MgFe4Ag3O8 (C2/m)

The starting structure is that of Li3MgNi4O8 (R-3m), with Ni replaced by Fe, and Li replaced by Ag.

Method
VASP relaxed the atoms and the lattice in PBE+U, with PBE PAW potentials (O, Mg, Fe_pv, Ag), a 520 eV cutoff, Gaussian smearing of 0.05 eV, U = 5.3 eV on Fe d and 5×5×5 k-points along the computed cell's own vectors. r2SCAN was run once at that geometry, with no U, from the same starting spins. The spins are collinear and spin–orbit coupling is left out, so no moment has an orbital part. An atom's moment is the part within a sphere round it, so the atoms' moments needn't add up to the cell's. In a test, such moments on V to Ni lay typically 0.2 to 0.4 μB from measured ordered moments. In a test, a search of spin orders like the one below ended with antiparallel spins for three in four known antiferromagnets, and with parallel ones for seven in eight ferromagnets.

Computing times, on virtual CPUs of a shared Intel Xeon server
Method | k-points | Work | Runs | Total CPU time
PBE+U (VASP) | 5×5×5 | 1 cell of 16 atoms, relaxed | 13 | 6.7 h
r2SCAN (VASP) | 5×5×5 | 1 cell of 16 atoms, fixed geometry | 1 | 56 min
A total includes any relaxation, mostly from another method's geometry, and further runs for band edges, spin states, other properties or references, whose cells and meshes can differ.

The PBE+U formation energy is against the pure elements, each relaxed by the same method but with no U on Fe. It includes the fitted corrections of Wang et al. (2021) that the Materials Project uses: −0.687 eV for each O and −2.256 eV for each Fe. In a test on known compounds, such values lay typically 0.05 eV per atom from measured enthalpies, and over 0.18 in one case of ten. It doesn't show whether the crystal is stable against other compounds.

Structure
The crystal is monoclinic (C2/m). Its 16-atom cell in JSON:
{"lattice_angstrom": [[3.1049, 1.7205, 5.4602], [-3.1049, 1.7205, 5.4602], [0.0, -3.6936, 5.5417]], "species": ["O", "O", "O", "O", "O", "O", "O", "O", "Mg", "Fe", "Fe", "Fe", "Fe", "Ag", "Ag", "Ag"], "fractional": [[0.7521, 0.2856, 0.7629], [0.2479, 0.7144, 0.2371], [0.7144, 0.2479, 0.2371], [0.2679, 0.2679, 0.281], [0.7321, 0.7321, 0.719], [0.2856, 0.7521, 0.7629], [0.2621, 0.2621, 0.6939], [0.7379, 0.7379, 0.3061], [0.5, 0.5, 0.5], [0.5, 0.0, 0.5], [0.0, 0.0, 0.0], [0.0, 0.5, 0.5], [0.5, 0.5, 0.0], [0.0, 0.5, 0.0], [0.5, 0.0, 0.0], [0.0, 0.0, 0.5]]}

Spin moments in μB, in the same order of atoms:
PBE+U: 0.02 0.02 0.02 0.09 0.09 0.02 0.18 0.18 0.01 4.26 3.75 4.26 −4.25 0.05 0.05 −0.04
r2SCAN: 0.05 0.05 0.05 0.10 0.10 0.05 0.23 0.23 0.01 4.04 3.80 4.04 −4.06 0.05 0.05 −0.04

Results
Net spin moment of the 16-atom cell: PBE+U gives 9.00 μB, r2SCAN gives 9.00 μB
Formation energy: PBE+U gives −1.327 eV/atom
Volume: PBE+U gives 11.53 Å³ per atom

In PBE+U the state given has antiparallel spins that don't cancel, and a gap at the computed k-points. Its spins started with sizes of 5 μB on Fe. The crystal was first relaxed from a start with parallel spins, and two other patterns of signs were then tried at that geometry. The lower lay 223 meV per atom of Fe below the first state, so it was relaxed in its turn and is the one given. The first had parallel spins, with a net moment of 19.02 μB for this cell. An order that wasn't tried may lie lower. The relaxation kept the symmetry of the atoms and their starting spins. Any distortions of under 0.02 Å were then averaged out. The crystal started in the space group R-3m and ended in C2/m. That change may belong to this one state at 0 K, and need not be seen in a sample.